Relaxed structures: Al4C3

Biaxial strain was applied to Al4C3 in the (0001) plane. Positive strain is tensile. The atoms and the rest of the lattice relaxed, so that the only stress is the imposed one.

Al4C3 (R-3m), relaxed in SCAN (VASP):
{"group": "R-3m", "cell": {"a": 3.329, "c": 24.867}, "sites": [["Al", "6c", 0, 0, 0.1302], ["Al", "6c", 0, 0, 0.2935], ["C", "3a", 0, 0, 0], ["C", "6c", 0, 0, 0.2167]]}

Al4C3 (R-3m), relaxed in WC (SIESTA):
{"group": "R-3m", "cell": {"a": 3.351, "c": 25.135}, "sites": [["Al", "6c", 0, 0, 0.1298], ["Al", "6c", 0, 0, 0.2935], ["C", "3a", 0, 0, 0], ["C", "6c", 0, 0, 0.2166]]}

Al4C3 (R-3m), -1.5% biaxial strain in the (0001) plane, relaxed in PBEsol (VASP):
{"group": "R-3m", "cell": {"a": 3.289, "c": 25.099}, "sites": [["Al", "6c", 0, 0, 0.13], ["Al", "6c", 0, 0, 0.2935], ["C", "3a", 0, 0, 0], ["C", "6c", 0, 0, 0.217]]}

Al4C3 (R-3m), -1.5% biaxial strain in the (0001) plane, relaxed in SCAN (VASP):
{"group": "R-3m", "cell": {"a": 3.279, "c": 24.972}, "sites": [["Al", "6c", 0, 0, 0.1302], ["Al", "6c", 0, 0, 0.2935], ["C", "3a", 0, 0, 0], ["C", "6c", 0, 0, 0.217]]}

Al4C3 (R-3m), -1.5% biaxial strain in the (0001) plane, relaxed in WC (SIESTA):
{"group": "R-3m", "cell": {"a": 3.3, "c": 25.247}, "sites": [["Al", "6c", 0, 0, 0.1298], ["Al", "6c", 0, 0, 0.2935], ["C", "3a", 0, 0, 0], ["C", "6c", 0, 0, 0.217]]}

Al4C3 (R-3m), +1.5% biaxial strain in the (0001) plane, relaxed in PBEsol (VASP):
{"group": "R-3m", "cell": {"a": 3.389, "c": 24.878}, "sites": [["Al", "6c", 0, 0, 0.1299], ["Al", "6c", 0, 0, 0.2935], ["C", "3a", 0, 0, 0], ["C", "6c", 0, 0, 0.2163]]}

Al4C3 (R-3m), +1.5% biaxial strain in the (0001) plane, relaxed in SCAN (VASP):
{"group": "R-3m", "cell": {"a": 3.379, "c": 24.767}, "sites": [["Al", "6c", 0, 0, 0.1302], ["Al", "6c", 0, 0, 0.2935], ["C", "3a", 0, 0, 0], ["C", "6c", 0, 0, 0.2164]]}

Al4C3 (R-3m), +1.5% biaxial strain in the (0001) plane, relaxed in WC (SIESTA):
{"group": "R-3m", "cell": {"a": 3.401, "c": 25.028}, "sites": [["Al", "6c", 0, 0, 0.1298], ["Al", "6c", 0, 0, 0.2935], ["C", "3a", 0, 0, 0], ["C", "6c", 0, 0, 0.2163]]}

Al4C3 (R-3m), +3% biaxial strain in the (0001) plane, relaxed in PBEsol (VASP):
{"group": "R-3m", "cell": {"a": 3.439, "c": 24.773}, "sites": [["Al", "6c", 0, 0, 0.1299], ["Al", "6c", 0, 0, 0.2935], ["C", "3a", 0, 0, 0], ["C", "6c", 0, 0, 0.2161]]}

Al4C3 (R-3m), +3% biaxial strain in the (0001) plane, relaxed in SCAN (VASP):
{"group": "R-3m", "cell": {"a": 3.429, "c": 24.671}, "sites": [["Al", "6c", 0, 0, 0.1302], ["Al", "6c", 0, 0, 0.2935], ["C", "3a", 0, 0, 0], ["C", "6c", 0, 0, 0.2161]]}

Al4C3 (R-3m), +3% biaxial strain in the (0001) plane, relaxed in WC (SIESTA):
{"group": "R-3m", "cell": {"a": 3.451, "c": 24.925}, "sites": [["Al", "6c", 0, 0, 0.1297], ["Al", "6c", 0, 0, 0.2935], ["C", "3a", 0, 0, 0], ["C", "6c", 0, 0, 0.2161]]}

Al4C3 (R-3m), +3% biaxial strain in the (0001) plane, other dimensions held, relaxed in PBEsol (VASP):
{"group": "R-3m", "cell": {"a": 3.439, "c": 24.986}, "sites": [["Al", "6c", 0, 0, 0.13], ["Al", "6c", 0, 0, 0.2934], ["C", "3a", 0, 0, 0], ["C", "6c", 0, 0, 0.2162]]}

Al4C3 (R-3m), +3% biaxial strain in the (0001) plane, other dimensions held, relaxed in SCAN (VASP):
{"group": "R-3m", "cell": {"a": 3.429, "c": 24.867}, "sites": [["Al", "6c", 0, 0, 0.1303], ["Al", "6c", 0, 0, 0.2934], ["C", "3a", 0, 0, 0], ["C", "6c", 0, 0, 0.2162]]}

Al4C3 (R-3m), +3% biaxial strain in the (0001) plane, other dimensions held, relaxed in WC (SIESTA):
{"group": "R-3m", "cell": {"a": 3.451, "c": 25.135}, "sites": [["Al", "6c", 0, 0, 0.1298], ["Al", "6c", 0, 0, 0.2934], ["C", "3a", 0, 0, 0], ["C", "6c", 0, 0, 0.2162]]}
